Relaxed structures: In2NAs

One point defect at a time was put into strained In2NAs: In vacancy (3-fold site); H interstitial. The perfect cell has 28 atoms. Its lattice was held, and the atoms relaxed.

In2NAs (R3m), under -2% of biaxial strain in the (0001) plane (on the ordered crystal's own axes), relaxed in PBE:
{"group": "R3m", "cell": {"a": 3.847, "c": 20.269}, "sites": [["As", "3a", 0, 0, 0.0046], ["In", "3a", 0, 0, 0.1375], ["In", "3a", 0, 0, 0.6078], ["N", "3a", 0, 0, 0.5001]]}

In2NAs (R3m), under -2% of biaxial strain in the (0001) plane (on the ordered crystal's own axes), relaxed in r2SCAN:
{"group": "R3m", "cell": {"a": 3.847, "c": 19.855}, "sites": [["As", "3a", 0, 0, 0.004], ["In", "3a", 0, 0, 0.1373], ["In", "3a", 0, 0, 0.6088], ["N", "3a", 0, 0, 0.4998]]}

A neutral In vacancy (3-fold site) in In2NAs (R3m), under -2% of biaxial strain in the (0001) plane (on the ordered crystal's own axes), 28-atom cell, relaxed in PBE:
{"group": "R3", "cell": {"a": 10.178, "c": 20.269}, "sites": [["As", "3a", 0, 0, 0.8765], ["As", "9b", 0.0533, 0.2414, 0.5291], ["As", "9b", 0.1421, 0.7133, 0.8607], ["In", "3a", 0, 0, 0.4629], ["In", "9b", 0.0392, 0.2353, 0.6609], ["In", "9b", 0.0486, 0.2403, 0.1267], ["In", "9b", 0.1435, 0.7116, 0.9956], ["In", "9b", 0.1539, 0.7087, 0.4636], ["N", "3a", 0, 0, 0.3565], ["N", "9b", 0.0492, 0.4409, 0.6929], ["N", "9b", 0.1383, 0.7047, 0.3569]]}

A neutral In vacancy (3-fold site) in In2NAs (R3m), under -2% of biaxial strain in the (0001) plane (on the ordered crystal's own axes), 28-atom cell, relaxed in r2SCAN:
{"group": "R3", "cell": {"a": 10.178, "c": 19.855}, "sites": [["As", "3a", 0, 0, 0.8772], ["As", "9b", 0.0527, 0.2404, 0.5285], ["As", "9b", 0.143, 0.7142, 0.8598], ["In", "3a", 0, 0, 0.463], ["In", "9b", 0.0381, 0.2338, 0.6611], ["In", "9b", 0.0494, 0.2407, 0.1271], ["In", "9b", 0.1434, 0.71, 0.9952], ["In", "9b", 0.1539, 0.7093, 0.4649], ["N", "3a", 0, 0, 0.3557], ["N", "9b", 0.0414, 0.4352, 0.693], ["N", "9b", 0.1382, 0.7042, 0.3569]]}

A neutral H interstitial in In2NAs (R3m), under -2% of biaxial strain in the (0001) plane (on the ordered crystal's own axes), 28-atom cell, relaxed in PBE:
29
Lattice="3.847 4.4422 -6.7564 5.7705 -1.1105 6.7564 1.9235 -5.5527 -6.7564" pbc="T T T"
In 3.881 -2.258 -9.526
In 5.631 1.281 -9.533
As 3.834 -2.202 -6.85
As 7.694 -2.211 -6.921
As 5.791 1.112 -6.87
In 3.845 -4.422 -5.564
In 9.627 -1.179 -5.581
In 5.787 -1.116 -5.594
In 3.823 2.136 -5.591
N 3.844 -3.819 -3.452
N 7.683 -4.399 -3.355
N 9.66 -1.161 -3.396
N 1.838 -1.039 -3.408
N 5.813 -1.011 -3.407
N 3.737 2.051 -3.414
N 7.823 2.089 -3.418
H 3.847 -4.727 -2.952
In 5.772 2.938 -2.895
In 5.887 -3.131 -2.754
In 3.787 -0.074 -2.772
In 7.779 -0.049 -2.81
As 5.78 -3.388 -0.103
As 0.028 -0.051 -0.072
As 3.871 0.02 -0.068
As 7.627 0.022 -0.134
In 3.882 -2.221 1.163
In 7.659 -2.187 1.163
In 5.77 1.182 1.222
In 5.729 -1.06 3.99

A neutral H interstitial in In2NAs (R3m), under -2% of biaxial strain in the (0001) plane (on the ordered crystal's own axes), 28-atom cell, relaxed in r2SCAN:
29
Lattice="3.847 4.4422 -6.6182 5.7705 -1.1105 6.6182 1.9235 -5.5527 -6.6182" pbc="T T T"
In 3.879 -2.253 -9.332
In 5.619 1.296 -9.337
As 7.693 -2.214 -6.784
As 3.835 -2.252 -6.692
As 5.78 1.111 -6.719
In 9.624 -1.173 -5.497
In 5.776 -1.122 -5.515
In 3.819 2.148 -5.494
In 3.845 -4.464 -5.417
N 7.688 -4.389 -3.303
N 3.842 -3.796 -3.348
N 9.653 -1.152 -3.33
N 1.837 -1.029 -3.333
N 5.815 -1.003 -3.346
N 3.738 2.053 -3.336
N 7.822 2.092 -3.343
H 3.846 -4.668 -2.803
In 7.776 -0.045 -2.759
In 5.772 2.925 -2.841
In 5.898 -3.115 -2.71
In 3.786 -0.071 -2.716
As 5.788 -3.382 -0.099
As 0.03 -0.044 -0.062
As 3.857 0.005 -0.053
As 7.645 -0.002 -0.125
In 3.883 -2.239 1.117
In 7.676 -2.206 1.121
In 5.775 1.162 1.151
In 5.731 -1.049 3.9
